Crystal record: MgSnHg2S4 (Cm)

MgSnHg2S4 was derived from MgCdHg2Te4 (Cm; itself made from CdZnSe2 by substitution) by replacing Te by S, then replacing Cd by Sn.

Method
PBEsol: plane-wave DFT, gave the structure
SevenNet-l3i5: machine-learned potential, relaxed for itself
r2SCAN: meta-GGA DFT, relaxed for itself

Computing times, on virtual CPUs of a shared Intel Xeon server
Method | k-points | One run
PBEsol | 10×10×6 | 4.7 min on 1 CPU
r2SCAN | 10×10×6 | 1.9 min on 2 CPUs
HSE06 | 10×10×6 | 2.3 min on 16 CPUs
HISS | 10×10×6 | 1.9 min on 16 CPUs
SevenNet-l3i5 | n/a | under 1 s on 1 CPU
One run is the wall time to compute the 8-atom cell from scratch, at fixed geometry with those k-points, plus any analysis of its bands, orbitals and charges, which differs between methods.

An atom moved by 0.9 Å as the cell relaxed, so its bonds may not be those that it was built with. The cell's proportions changed by 38% as it relaxed. Spin-orbit coupling is left out of the properties listed below, though the crystal holds Hg. The formation energy's elemental references include the S8 molecule. The density of states is a broadened average over interpolated bands, and can be 20% or more from the value at the Fermi level itself.

Structure
The crystal is monoclinic (Cm). Its primitive cell in extended XYZ format, in Å:
8
Lattice="7.4077 -2.0138 -0.8348 7.4077 2.0138 -0.8348 -2.294 0 6.45" pbc="T T T"
Mg 12.48 0 4.112
Sn 6.12 0 1.529
S 3.708 0 3.136
S 8.176 0 -0.222
S 12.363 0 -1.14
S -0.576 0 3.985
Hg 10.387 0 0.845
Hg 1.705 0 4.846

Stability
At 0 K, PBEsol finds no imaginary vibration at the zone centre, though r2SCAN finds almost no stiffness against one strain.

Properties
Property | Method and value
Band gap (eV) | PBEsol gives 0.00, r2SCAN gives 0.29
Formation energy (eV/atom) | PBEsol gives −0.516, SevenNet-l3i5 gives −0.439, r2SCAN gives −0.572
Volume per atom (Å³) | PBEsol gives 23.09, SevenNet-l3i5 gives 24.43, r2SCAN gives 24.03
Density of states at E_F (states/eV per atom) | PBEsol gives 0.08
Highest phonon at Γ (cm⁻¹) | PBEsol gives 310, SevenNet-l3i5 gives 303, r2SCAN gives 319

It has no band gap in PBEsol, and the states at the Fermi level are mainly S p and Sn s.